Relaxed structures: HfWCN

In HfWCN, every W atom was replaced by Cr, Nb, Mo or Ta. Each began in the structure of HfWCN, and the atoms and the lattice relaxed within its symmetry.

HfCrCN (P3m1), relaxed in PBE (our DFT code):
{"group": "P3m1", "cell": {"a": 2.924, "c": 5.573}, "sites": [["C", "1b", "1/3", "2/3", 0.9675], ["Cr", "1c", "2/3", "1/3", 0.7518], ["Hf", "1c", "2/3", "1/3", 0.2524], ["N", "1b", "1/3", "2/3", 0.5283]]}

HfCrCN (P3m1), relaxed in r2SCAN (our DFT code):
{"group": "P3m1", "cell": {"a": 2.912, "c": 5.545}, "sites": [["C", "1b", "1/3", "2/3", 0.9673], ["Cr", "1c", "2/3", "1/3", 0.7524], ["Hf", "1c", "2/3", "1/3", 0.253], ["N", "1b", "1/3", "2/3", 0.5274]]}

HfNbCN (P3m1), relaxed in PBEsol (VASP):
{"group": "P3m1", "cell": {"a": 3.051, "c": 5.72}, "sites": [["C", "1b", "1/3", "2/3", 0.9924], ["Hf", "1c", "2/3", "1/3", 0.2496], ["N", "1b", "1/3", "2/3", 0.5053], ["Nb", "1c", "2/3", "1/3", 0.7526]]}

HfNbCN (P3m1), relaxed in r2SCAN (our DFT code):
{"group": "P3m1", "cell": {"a": 3.08, "c": 5.745}, "sites": [["C", "1b", "1/3", "2/3", 0.9943], ["Hf", "1c", "2/3", "1/3", 0.2488], ["N", "1b", "1/3", "2/3", 0.5032], ["Nb", "1c", "2/3", "1/3", 0.7537]]}

HfTaCN (P3m1), relaxed in PBEsol (VASP):
{"group": "P3m1", "cell": {"a": 3.047, "c": 5.737}, "sites": [["C", "1b", "1/3", "2/3", 0.9911], ["Hf", "1c", "2/3", "1/3", 0.249], ["N", "1b", "1/3", "2/3", 0.5069], ["Ta", "1c", "2/3", "1/3", 0.7531]]}

HfTaCN (P3m1), relaxed in PBE (our DFT code):
{"group": "P3m1", "cell": {"a": 3.079, "c": 5.792}, "sites": [["C", "1b", "1/3", "2/3", 0.9904], ["Hf", "1c", "2/3", "1/3", 0.2482], ["N", "1b", "1/3", "2/3", 0.5078], ["Ta", "1c", "2/3", "1/3", 0.7536]]}

HfTaCN (P3m1), relaxed in r2SCAN (our DFT code):
{"group": "P3m1", "cell": {"a": 3.068, "c": 5.757}, "sites": [["C", "1b", "1/3", "2/3", 0.9917], ["Hf", "1c", "2/3", "1/3", 0.2481], ["N", "1b", "1/3", "2/3", 0.5063], ["Ta", "1c", "2/3", "1/3", 0.7539]]}

HfTaCN (P3m1), held on the lattice of HfWCN, relaxed in PBEsol (VASP):
{"group": "P3m1", "cell": {"a": 2.97, "c": 5.758}, "sites": [["C", "1b", "1/3", "2/3", 0.9913], ["Hf", "1c", "2/3", "1/3", 0.2492], ["N", "1b", "1/3", "2/3", 0.5067], ["Ta", "1c", "2/3", "1/3", 0.7528]]}

HfTaCN (P3m1), held on the lattice of HfWCN, relaxed in PBE (our DFT code):
{"group": "P3m1", "cell": {"a": 2.999, "c": 5.814}, "sites": [["C", "1b", "1/3", "2/3", 0.9906], ["Hf", "1c", "2/3", "1/3", 0.2484], ["N", "1b", "1/3", "2/3", 0.5078], ["Ta", "1c", "2/3", "1/3", 0.7533]]}

HfTaCN (P3m1), held on the lattice of HfWCN, relaxed in r2SCAN (our DFT code):
{"group": "P3m1", "cell": {"a": 2.987, "c": 5.788}, "sites": [["C", "1b", "1/3", "2/3", 0.9918], ["Hf", "1c", "2/3", "1/3", 0.2483], ["N", "1b", "1/3", "2/3", 0.5064], ["Ta", "1c", "2/3", "1/3", 0.7535]]}
